Tetragonal Ti2Tc2NiPdAl2 from first principles

This crystal was built from TiTcPtAl (F-43m) by replacing Pt by Pd, then making a 1 + 1 superlattice of Pd and Ni (001) planes.

We optimised the atoms and lattice with plane-wave r2SCAN in VASP, keeping the symmetry. We then ran the hybrid HSE06 (VASP) on the result. For comparison we relaxed it with PBEsol (VASP) and the machine-learned potential PET-OMat-S.

Computing times, on virtual CPUs of a shared Intel Xeon server
Method | k-points | One run
r2SCAN (VASP) | 9×9×6 | 3.1 min on 4 CPUs
PBEsol (VASP) | 9×9×6 | 1.7 min on 2 CPUs
mBEEF (VASP) | 9×9×6 | 12 min on 2 CPUs
HSE06 (VASP) | 8×8×6 | 27 min on 16 CPUs
PET-OMat-S | n/a | under 1 s on 1 CPU
One run is the wall time to compute the 8-atom cell from scratch, at fixed geometry with those k-points, plus any analysis of its bands, orbitals and charges, which differs between methods. HSE06 (VASP) takes its exact exchange from every second k-point along each axis.

The properties listed below are for a state with no moment on Ni. HSE06 tends to make a metal's bands too wide and its moments too large, so a GGA is often nearer to measurement. The density of states is a broadened average over interpolated bands, and can be 20% or more from the value at the Fermi level itself. A review of the runs doubts the density of states, as the average over energy may be far from the value at the Fermi level itself, and can even change the other way.

The crystal is tetragonal (P-4m2). Its primitive cell in extended XYZ format, in Å:
8
Lattice="4.2883 0 0 0 4.2883 0 0 0 6.0666" pbc="T T T"
Al 2.144 2.144 0.03
Al 0 0 3.003
Ti 0 0 0.033
Ti 2.144 2.144 3.001
Tc 2.144 0 1.517
Tc 0 2.144 4.55
Ni 0 2.144 1.517
Pd 2.144 0 4.55

Property | r2SCAN | HSE06 | PBEsol | PET-OMat-S
Formation energy (eV/atom) | −0.659 | n/a | −0.595 | −0.587
Volume per atom (Å³) | 13.95 | n/a | 13.72 | 14.15
Bulk modulus (GPa) | n/a | n/a | n/a | 178
Density of states within 0.4 eV of E_F (states/eV per atom) | 0.27 | 0.10 | 0.37 | n/a

It has no band gap in r2SCAN. It has none in HSE06 either.

At 0 K, PET-OMat-S finds no imaginary vibration in a supercell of 64 atoms.